Relaxed structures: ZnCdNi4O8

In ZnCdNi4O8, the spins of the Ni atoms were started parallel, alternating in sign from one plane of Ni to the next, or absent. The atoms, the lattice and the sizes of the moments relaxed in each state.

ZnCdNi4O8 (F-43m), spins ferromagnetic, unstable to distortion according to a learned potential, relaxed in PBEsol (Quantum ESPRESSO):
{"group": "F-43m", "cell": {"a": 8.31}, "sites": [["Cd", "4a", 0, 0, 0], ["Ni", "16e", 0.1245, 0.1245, 0.3755], ["O", "16e", 0.1111, 0.1111, 0.6111], ["O", "16e", 0.1459, 0.1459, 0.1459], ["Zn", "4d", 0.25, 0.25, 0.75]]}

ZnCdNi4O8 (F-43m), no spin, relaxed in PBEsol (Quantum ESPRESSO):
{"group": "F-43m", "cell": {"a": 8.304}, "sites": [["Cd", "4a", 0, 0, 0], ["Ni", "16e", 0.1239, 0.1239, 0.6239], ["O", "16e", 0.1113, 0.1113, 0.3887], ["O", "16e", 0.1466, 0.1466, 0.8534], ["Zn", "4c", 0.25, 0.25, 0.25]]}
